Computed properties of Ti3BPb (Pm-3m)

This crystal was built from Sc3BPb (Pm-3m) by replacing Sc by Ti.

We optimised the atoms and lattice with plane-wave PBEsol in VASP, keeping the symmetry. For comparison we relaxed it with the machine-learned potential PET-OMAD-S.

Computing times, on virtual CPUs of a shared Intel Xeon server
Method | k-points | One run
PBEsol (VASP) | 8×8×8 | 28 s on 1 CPU
r2SCAN (VASP) | 8×8×8 | 60 s on 1 CPU
PET-OMAD-S | n/a | under 1 s on 1 CPU
One run is the wall time to compute the 5-atom cell from scratch, at fixed geometry with those k-points, plus any analysis of its bands, orbitals and charges, which differs between methods.

The thermal expansion is from quasi-harmonic theory to first order, for the perfect crystal. Against 85 measured crystals, PBEsol's mean coefficient was typically 8% off in insulators and 12% in metals, mostly too low, and one time in ten a quarter off or more. The phonons were computed in supercells, with k-meshes of their own and a smearing of 0.3 eV. The learned potential's expansion is only a rough guide: typically 10% off PBEsol's, and at times a third or more. A metal's electrons add a small part, which the learned potential leaves out. The heat capacity is that of harmonic phonons and any free electrons at the static lattice, with the work of expansion. Against 97 measured crystals, PBEsol's heat capacity was typically 1.5% off, and one time in ten 5% or more.

Property | PBEsol | PET-OMAD-S
Formation energy (eV/atom) | −0.380 | −0.407
Volume per atom (Å³) | 15.94 | 16.05
Mean linear thermal expansion coefficient at 300 K (10⁻⁶/K) | 8.19 | 6.02
Heat capacity at constant pressure at 300 K (J/(K·mol of atoms)) | 21.8 | 21.3

It has no band gap in PBEsol, and the states at the Fermi level are mainly Ti d.

At 0 K, PBEsol finds no imaginary vibration at the zone centre.

The crystal is cubic (Pm-3m). Its primitive cell in JSON:
{"lattice_angstrom": [[4.3036, 0.0, 0.0], [0.0, 4.3036, 0.0], [0.0, 0.0, 4.3036]], "species": ["B", "Ti", "Ti", "Ti", "Pb"], "fractional": [[0.5, 0.5, 0.5], [0.5, 0.0, 0.5], [0.0, 0.5, 0.5], [0.5, 0.5, 0.0], [0.0, 0.0, 0.0]]}